Computed properties of AlInGa2Cu2O8 (Pm)

AlInGa2Cu2O8 was built from InGaZnO4 (R3m) by replacing Zn by Cu, then replacing 50% of the In by Al in an ordered pattern.

How was it computed?
VASP relaxed the cell in PBE, with PBE PAW potentials (O, Al, Cu, Ga_d, In_d), a 520 eV cutoff, Gaussian smearing of 0.1 eV. A copy was also relaxed with the machine-learned potential MACE-MPA-0.

Computing times, on virtual CPUs of a shared server
Method | k-points | One run
PBE (VASP) | 9×5×4 | 4.6 min on 8 CPUs
r2SCAN (VASP) | 9×5×4 | 10 min on 16 CPUs
HSE03 (VASP) | 5×3×2 | 27 min on 16 CPUs
MACE-MPA-0 | n/a | under 1 s on 1 CPU
One run is the wall time to compute the 14-atom cell from scratch, at fixed geometry with those k-points, plus any analysis of its bands, orbitals and charges, which differs between methods.

PBE often misses the gap of magnetic compounds like this one. Bulk AlInGa2Cu2O8 was computed with parallel spins. At its relaxed geometry under PBE, one antiparallel start ends about 35 meV per magnetic atom higher, and no other order was tried.

Where are the atoms?
The crystal is monoclinic, Pm (No. 6), with a = 5.677 Å, b = 3.243 Å, c = 8.710 Å, β = 100.9°. Its sites are O 1a (0.275, 0, 0.893), 1b (0.847, 1/2, 0.899), 1a (0.750, 0, 0.122), 1b (0.188, 1/2, 0.129), 1a (0.123, 0, 0.384), 1b (0.611, 1/2, 0.339), 1a (0.838, 0, 0.591), 1b (0.373, 1/2, 0.595); Cu 1a (0.195, 0, 0.650), 1b (0.710, 1/2, 0.675); Ga 1a (0.783, 0, 0.355), 1b (0.284, 1/2, 0.356); Al 1a (0.011, 0, 0.006); In 1b (0.511, 1/2, 0.007).

What does the calculation predict?
Property | Method and value
Formation energy (eV/atom) | PBE gives −1.517, MACE-MPA-0 gives −1.669
Spin moment per atom (μB) | PBE gives 0.14
Volume per atom (Å³) | PBE gives 11.25, MACE-MPA-0 gives 11.25
Bulk modulus (GPa) | MACE-MPA-0 gives 160

It has no band gap in PBE, and the states at the Fermi level are mainly Cu d and O p.

What is known of its stability?
At 0 K, MACE-MPA-0 finds no imaginary vibration in a supercell of 28 atoms.